Relaxed structures: Zn2STe

The amount of Al in Zn2STe was varied, by putting it in place of one Zn atom (next to 4 Te) in cells of 32 and 8 atoms. In each cell the atoms and the lattice relaxed.

Zn2STe (P3m1), relaxed in SCAN (GPAW):
{"group": "P3m1", "cell": {"a": 4.051, "c": 13.243}, "sites": [["S", "1a", 0, 0, 0.9264], ["S", "1b", "1/3", "2/3", 0.6999], ["Te", "1b", "1/3", "2/3", 0.174], ["Te", "1c", "2/3", "1/3", 0.4474], ["Zn", "1a", 0, 0, 0.7501], ["Zn", "1b", "1/3", "2/3", 0.525], ["Zn", "1b", "1/3", "2/3", 0.9761], ["Zn", "1c", "2/3", "1/3", 0.251]]}

Al substituting for Zn (next to 4 Te) in Zn2STe (P3m1), 6.25% Al, relaxed in r2SCAN (VASP):
{"group": "P3m1", "cell": {"a": 8.181, "c": 13.376}, "sites": [["Al", "1a", 0, 0, 0.251], ["S", "1b", "1/3", "2/3", 0.7018], ["S", "1c", "2/3", "1/3", 0.9273], ["S", "3d", 0.1666, 0.3331, 0.9262], ["S", "3d", 0.3329, 0.1665, 0.7013], ["Te", "1a", 0, 0, 0.4502], ["Te", "1b", "1/3", "2/3", 0.1721], ["Te", "3d", 0.0009, 0.5004, 0.4497], ["Te", "3d", 0.3355, 0.1677, 0.1725], ["Zn", "1b", "1/3", "2/3", 0.5294], ["Zn", "1b", "1/3", "2/3", 0.9702], ["Zn", "1c", "2/3", "1/3", 0.7507], ["Zn", "3d", 0.0049, 0.5024, 0.2541], ["Zn", "3d", 0.1667, 0.3335, 0.7495], ["Zn", "3d", 0.3322, 0.1661, 0.9668], ["Zn", "3d", 0.3372, 0.1686, 0.529]]}

Al substituting for Zn (next to 4 Te) in Zn2STe (P3m1), 6.25% Al, relaxed in PBEsol (VASP):
{"group": "P3m1", "cell": {"a": 8.125, "c": 13.299}, "sites": [["Al", "1a", 0, 0, 0.2505], ["S", "1b", "1/3", "2/3", 0.7026], ["S", "1c", "2/3", "1/3", 0.9273], ["S", "3d", 0.1666, 0.3331, 0.9266], ["S", "3d", 0.3328, 0.1664, 0.7017], ["Te", "1a", 0, 0, 0.4502], ["Te", "1b", "1/3", "2/3", 0.1712], ["Te", "3d", 0.0012, 0.5006, 0.4496], ["Te", "3d", 0.3374, 0.1687, 0.1715], ["Zn", "1b", "1/3", "2/3", 0.5301], ["Zn", "1b", "1/3", "2/3", 0.9695], ["Zn", "1c", "2/3", "1/3", 0.7502], ["Zn", "3d", 0.0052, 0.5026, 0.2544], ["Zn", "3d", 0.1667, 0.3334, 0.7499], ["Zn", "3d", 0.3324, 0.1662, 0.9667], ["Zn", "3d", 0.337, 0.1685, 0.5291]]}

Al substituting for Zn (next to 4 Te) in Zn2STe (P3m1), 6.25% Al, relaxed in optB88-vdW (CP2K):
{"group": "P3m1", "cell": {"a": 8.295, "c": 13.546}, "sites": [["Al", "1a", 0, 0, 0.252], ["S", "1b", "1/3", "2/3", 0.703], ["S", "1c", "2/3", "1/3", 0.9284], ["S", "3d", 0.1665, 0.333, 0.9255], ["S", "3d", 0.3329, 0.1665, 0.7011], ["Te", "1a", 0, 0, 0.4491], ["Te", "1b", "1/3", "2/3", 0.171], ["Te", "3d", 0.002, 0.501, 0.4503], ["Te", "3d", 0.3335, 0.1667, 0.1741], ["Zn", "1b", "1/3", "2/3", 0.5313], ["Zn", "1b", "1/3", "2/3", 0.9682], ["Zn", "1c", "2/3", "1/3", 0.7504], ["Zn", "3d", 0.0059, 0.5029, 0.2544], ["Zn", "3d", 0.1663, 0.3327, 0.7474], ["Zn", "3d", 0.3313, 0.1657, 0.9675], ["Zn", "3d", 0.3379, 0.1689, 0.5285]]}

Al substituting for Zn (next to 4 Te) in Zn2STe (P3m1), 25% Al, relaxed in r2SCAN (VASP) (doubtful):
8
Lattice="4.0424 0 0 -2.0212 3.5008 0 0 0 13.8666" pbc="T T T"
Te 0 2.334 2.278
Al 2.021 1.167 3.598
Te 2.021 1.167 6.285
Zn 0 2.334 7.421
S 0 2.334 9.74
Zn 0 0 10.412
S 0 0 12.782
Zn 0 2.334 13.35

Al substituting for Zn (next to 4 Te) in Zn2STe (P3m1), 25% Al, relaxed in PBEsol (VASP):
8
Lattice="4.0098 0 0 -2.0049 3.4726 0 0 0 13.8127" pbc="T T T"
Te 0 2.315 2.244
Al 2.005 1.158 3.589
Te 2.005 1.158 6.266
Zn 0 2.315 7.407
S 0 2.315 9.712
Zn 0 0 10.372
S 0 0 12.732
Zn 0 2.315 13.288

Al substituting for Zn (next to 4 Te) in Zn2STe (P3m1), 25% Al, relaxed in SCAN (GPAW):
8
Lattice="4.0202 0 0 -2.0101 3.4816 0 0 0 13.8248" pbc="T T T"
Te 0 2.321 2.262
Al 2.01 1.161 3.592
Te 2.01 1.161 6.279
Zn 0 2.321 7.396
S 0 2.321 9.71
Zn 0 0 10.378
S 0 0 12.741
Zn 0 2.321 13.31
